Relaxed structures: Sc3CoPd2

In Sc3CoPd2, one Co atom in 4 was replaced by Fe or Ni. All runs used one cell of 24 atoms, in which the atoms and the lattice relaxed.

Fe substituting for Co in Sc3CoPd2 (P4/mmm), 1 in 4, spin-polarized, relaxed in PBEsol:
{"group": "I4/mmm", "cell": {"a": 6.297, "c": 19.855}, "sites": [["Co", "2a", 0, 0, 0], ["Co", "4c", 0, 0.5, 0], ["Fe", "2b", 0, 0, 0.5], ["Pd", "4e", 0, 0, 0.165], ["Pd", "4e", 0, 0, 0.3364], ["Pd", "8g", 0, 0.5, 0.1645], ["Sc", "8f", 0.25, 0.25, 0.25], ["Sc", "16m", 0.2498, 0.2498, 0.4241]]}

Fe substituting for Co in Sc3CoPd2 (P4/mmm), 1 in 4, spin-polarized, relaxed in r2SCAN (doubtful):
{"group": "I4/mmm", "cell": {"a": 6.528, "c": 19.329}, "sites": [["Co", "2a", 0, 0, 0], ["Co", "4c", 0, 0.5, 0], ["Fe", "2b", 0, 0, 0.5], ["Pd", "4e", 0, 0, 0.1671], ["Pd", "4e", 0, 0, 0.3332], ["Pd", "8g", 0, 0.5, 0.1667], ["Sc", "8f", 0.25, 0.25, 0.25], ["Sc", "16m", 0.249, 0.249, 0.4219]]}

Ni substituting for Co in Sc3CoPd2 (P4/mmm), 1 in 4, spin-polarized, relaxed in PBEsol:
{"group": "I4/mmm", "cell": {"a": 6.346, "c": 19.698}, "sites": [["Co", "2a", 0, 0, 0], ["Co", "4c", 0, 0.5, 0], ["Ni", "2b", 0, 0, 0.5], ["Pd", "4e", 0, 0, 0.1644], ["Pd", "4e", 0, 0, 0.3347], ["Pd", "8g", 0, 0.5, 0.1646], ["Sc", "8f", 0.25, 0.25, 0.25], ["Sc", "16m", 0.2491, 0.2491, 0.0765]]}

Ni substituting for Co in Sc3CoPd2 (P4/mmm), 1 in 4, spin-polarized, relaxed in r2SCAN (doubtful):
{"group": "I4/mmm", "cell": {"a": 6.481, "c": 19.607}, "sites": [["Co", "2a", 0, 0, 0], ["Co", "4c", 0, 0.5, 0], ["Ni", "2b", 0, 0, 0.5], ["Pd", "4e", 0, 0, 0.1648], ["Pd", "4e", 0, 0, 0.3329], ["Pd", "8g", 0, 0.5, 0.1659], ["Sc", "8f", 0.25, 0.25, 0.25], ["Sc", "16m", 0.2496, 0.2496, 0.0784]]}
